Relaxed structures: Mn3Fe5

Shear strain was applied to Mn3Fe5 between [100] and [001]. The strain is the decrease of the right angle between them, in hundredths of a radian. Indices refer to the conventional cell of the ordered crystal (Cmm2). On the cubic axes of the simpler crystal in which Mn and Fe aren't told apart, [001] is of the type <110> and [100] is of the type <100>. Only the atoms relaxed in the strained cells.

Mn3Fe5 (Cmm2), +2.25% shear strain between [100] and [001], spin-polarized, relaxed in PBEsol (Quantum ESPRESSO):
{"group": "Cm", "cell": {"a": 2.761, "b": 3.931, "c": 15.866, "beta": 91.29}, "sites": [["Fe", "2a", 0.001, 0, 0.75], ["Fe", "2a", 0.0022, 0.5, 0.6241], ["Fe", "2a", 0.4987, 0, 0.3754], ["Fe", "2a", 0.4991, 0, 0.8763], ["Fe", "2a", 0.4998, 0.5, 0.2491], ["Mn", "2a", 0.0001, 0.5, 0.1229], ["Mn", "2a", 0.0004, 0, 0.5], ["Mn", "2a", 0.4986, 0.5, 0.0023]]}

Mn3Fe5 (Cmm2), +4.5% shear strain between [100] and [001], spin-polarized, relaxed in PBEsol (Quantum ESPRESSO):
{"group": "Cm", "cell": {"a": 2.762, "b": 3.931, "c": 15.869, "beta": 92.58}, "sites": [["Fe", "2a", 0.0018, 0, 0.7501], ["Fe", "2a", 0.0044, 0.5, 0.624], ["Fe", "2a", 0.4976, 0, 0.3753], ["Fe", "2a", 0.498, 0, 0.8765], ["Fe", "2a", 0.4998, 0.5, 0.249], ["Mn", "2a", 0.0002, 0.5, 0.1228], ["Mn", "2a", 0.001, 0, 0.4999], ["Mn", "2a", 0.4972, 0.5, 0.0024]]}

Mn3Fe5 (Cmm2), +6.75% shear strain between [100] and [001], spin-polarized, relaxed in PBEsol (Quantum ESPRESSO):
{"group": "Cm", "cell": {"a": 2.763, "b": 3.931, "c": 15.874, "beta": 93.87}, "sites": [["Fe", "2a", 0.0027, 0, 0.75], ["Fe", "2a", 0.0065, 0.5, 0.6239], ["Fe", "2a", 0.4965, 0, 0.3753], ["Fe", "2a", 0.4972, 0, 0.8766], ["Fe", "2a", 0.4994, 0.5, 0.249], ["Mn", "2a", 0.0001, 0.5, 0.1228], ["Mn", "2a", 0.0017, 0, 0.4998], ["Mn", "2a", 0.4958, 0.5, 0.0026]]}
